Relaxed structures: NbMoS4

Superlattices of NbMoS4 and TaMoS4 were built with (100) interfaces. Each has n planes of Nb and then n of Ta, and n was varied. Indices refer to the conventional cell of the ordered crystal (Cm). On the hexagonal axes of the simpler crystal in which Nb and Mo aren't told apart, (100) is of the type {0001}. Each stands free: its atoms and lattice relaxed, so the two kinds of layer share one in-plane lattice. The two pure crystals are given unstrained, in the same structure.

TaNbMo2S8 (Pm), 1 + 1 superlattice, relaxed in rVV10:
{"group": "Pm", "cell": {"a": 5.732, "b": 3.303, "c": 12.289, "beta": 99.09}, "sites": [["Mo", "1a", 0.9983, 0, 0.9995], ["Mo", "1b", 0.997, 0.5, 0.4996], ["Nb", "1a", 0.5039, 0, 0.4996], ["S", "1a", 0.1189, 0, 0.3723], ["S", "1a", 0.2051, 0, 0.6273], ["S", "1a", 0.6254, 0, 0.87], ["S", "1a", 0.7134, 0, 0.1294], ["S", "1b", 0.1198, 0.5, 0.8719], ["S", "1b", 0.2062, 0.5, 0.1275], ["S", "1b", 0.6267, 0.5, 0.3698], ["S", "1b", 0.7149, 0.5, 0.6299], ["Ta", "1b", 0.5024, 0.5, 0.9995]]}

TaNbMo2S8 (Pm), 2 + 2 superlattice, relaxed in r2SCAN+D3(BJ):
{"group": "Pm", "cell": {"a": 5.657, "b": 3.261, "c": 24.217, "beta": 94.49}, "sites": [["Mo", "1a", 0.4968, 0, 0.5005], ["Mo", "1a", 0.9979, 0, 0.9999], ["Mo", "1b", 0.248, 0.5, 0.2506], ["Mo", "1b", 0.7468, 0.5, 0.7499], ["Nb", "1a", 0.2549, 0, 0.7499], ["Nb", "1b", 0.0049, 0.5, 0.5005], ["S", "1a", 0.1498, 0, 0.4359], ["S", "1a", 0.1926, 0, 0.5648], ["S", "1a", 0.3918, 0, 0.1874], ["S", "1a", 0.434, 0, 0.3136], ["S", "1a", 0.6481, 0, 0.9356], ["S", "1a", 0.6909, 0, 0.0641], ["S", "1a", 0.8906, 0, 0.6867], ["S", "1a", 0.9327, 0, 0.8129], ["S", "1b", 0.1417, 0.5, 0.9368], ["S", "1b", 0.1839, 0.5, 0.063], ["S", "1b", 0.3997, 0.5, 0.6853], ["S", "1b", 0.4426, 0.5, 0.8142], ["S", "1b", 0.6405, 0.5, 0.4373], ["S", "1b", 0.6827, 0.5, 0.5635], ["S", "1b", 0.8982, 0.5, 0.1862], ["S", "1b", 0.9409, 0.5, 0.3147], ["Ta", "1a", 0.7541, 0, 0.2506], ["Ta", "1b", 0.504, 0.5, 0]]}

TaNbMo2S8 (Pm), 2 + 2 superlattice, relaxed in rVV10:
{"group": "Pm", "cell": {"a": 5.731, "b": 3.304, "c": 24.379, "beta": 94.55}, "sites": [["Mo", "1a", 0.4975, 0, 0.5004], ["Mo", "1a", 0.9985, 0, 0], ["Mo", "1b", 0.2489, 0.5, 0.2505], ["Mo", "1b", 0.747, 0.5, 0.75], ["Nb", "1a", 0.2539, 0, 0.75], ["Nb", "1b", 0.0043, 0.5, 0.5004], ["S", "1a", 0.1495, 0, 0.4353], ["S", "1a", 0.1928, 0, 0.5652], ["S", "1a", 0.3918, 0, 0.1866], ["S", "1a", 0.4348, 0, 0.3142], ["S", "1a", 0.6478, 0, 0.9352], ["S", "1a", 0.6911, 0, 0.0647], ["S", "1a", 0.8902, 0, 0.6862], ["S", "1a", 0.9331, 0, 0.8136], ["S", "1b", 0.1414, 0.5, 0.9361], ["S", "1b", 0.1844, 0.5, 0.0638], ["S", "1b", 0.399, 0.5, 0.6849], ["S", "1b", 0.4423, 0.5, 0.8148], ["S", "1b", 0.6407, 0.5, 0.4366], ["S", "1b", 0.6836, 0.5, 0.564], ["S", "1b", 0.8982, 0.5, 0.1856], ["S", "1b", 0.9414, 0.5, 0.3151], ["Ta", "1a", 0.7532, 0, 0.2505], ["Ta", "1b", 0.5028, 0.5, 0.0001]]}

TaMoS4 (Cm), relaxed in r2SCAN+D3(BJ):
{"group": "Cm", "cell": {"a": 12.224, "b": 3.256, "c": 5.652, "beta": 98.99}, "sites": [["Mo", "2a", 0.0004, 0, 0.0022], ["S", "2a", 0.1267, 0.5, 0.8797], ["S", "2a", 0.1289, 0, 0.374], ["S", "2a", 0.3716, 0.5, 0.287], ["S", "2a", 0.3739, 0, 0.7944], ["Ta", "2a", 0.0005, 0.5, 0.4968]]}

TaMoS4 (Cm), relaxed in rVV10:
{"group": "Cm", "cell": {"a": 12.307, "b": 3.3, "c": 5.728, "beta": 99.02}, "sites": [["Mo", "2a", 0.0005, 0, 0.0015], ["S", "2a", 0.128, 0.5, 0.8799], ["S", "2a", 0.1298, 0, 0.3742], ["S", "2a", 0.3707, 0.5, 0.2868], ["S", "2a", 0.3726, 0, 0.794], ["Ta", "2a", 0.0005, 0.5, 0.4977]]}
